Relaxed structures: W5Ag2

Films of W5Ag2 with (110) faces were cut to different thicknesses. Each has the bulk's composition, and bare surfaces. Indices refer to the conventional cell of the ordered crystal (C2/m). On the cubic axes of the simpler crystal in which Ag and W aren't told apart, (110) is of the type {431}. The in-plane lattice was held at the bulk's, and all atoms relaxed.

The (110) surface of W5Ag2 (C2/m), 4.4 Å film, relaxed in r2SCAN:
7
Lattice="2.7094 -0.0089 0 -0.8836 9.5632 0 0 0 16.7615" pbc="T T F"
W 1.579 0.799 6.834
Ag 0.041 3.424 7.071
W 0.958 6.053 7.714
W 1.829 8.477 8.381
W 0.875 1.348 9.048
Ag 1.792 3.976 9.69
W 0.254 6.601 9.928

The (110) surface of W5Ag2 (C2/m), 4.4 Å film, relaxed in PBEsol:
7
Lattice="2.6943 0 0 -0.8473 9.4774 0 0 0 16.7615" pbc="T T F"
W 1.556 0.816 6.841
Ag 0.032 3.401 7.072
W 1.013 5.974 7.714
W 1.847 8.41 8.381
W 0.834 1.368 9.048
Ag 1.815 3.941 9.69
W 0.291 6.526 9.921

The (110) surface of W5Ag2 (C2/m), 13.1 Å film, relaxed in r2SCAN:
21
Lattice="2.7094 -0.0089 0 -0.8836 9.5632 0 0 0 25.5012" pbc="T T F"
W 1.687 0.771 6.789
Ag 0.178 3.41 6.926
W 0.906 6.083 7.857
W 1.807 8.462 8.34
W 0.93 1.41 9.039
Ag 2.002 4.032 9.503
W 0.073 6.666 10.243
W 0.925 9.173 10.878
Ag -0.175 2.304 11.499
W 0.979 4.943 12.151
W 1.833 7.4 12.751
W 0.861 0.304 13.35
Ag 2.015 2.943 14.003
W 0.031 5.637 14.623
W 0.883 8.144 15.258
Ag 2.547 1.206 15.998
W 0.91 3.837 16.462
W 1.858 6.339 17.161
W 0.05 8.727 17.644
Ag 1.662 1.837 18.576
W 0.153 4.476 18.712

The (110) surface of W5Ag2 (C2/m), 13.1 Å film, relaxed in PBEsol:
21
Lattice="2.6943 0 0 -0.8473 9.4774 0 0 0 25.5012" pbc="T T F"
W 1.65 0.788 6.814
Ag 0.146 3.381 6.955
W 0.925 6.012 7.871
W 1.821 8.393 8.356
W 0.893 1.42 9.064
Ag 2.014 4.008 9.52
W 0.09 6.6 10.256
W 0.952 9.096 10.883
Ag 2.443 2.277 11.501
W 0.994 4.877 12.155
W 1.847 7.342 12.751
W 0.853 0.331 13.346
Ag 2.099 2.93 14
W 0.048 5.589 14.618
W 0.91 8.085 15.246
Ag 2.528 1.199 15.981
W 0.954 3.787 16.437
W 1.873 6.292 17.146
W 0.075 8.673 17.63
Ag 1.701 1.826 18.547
W 0.197 4.42 18.687
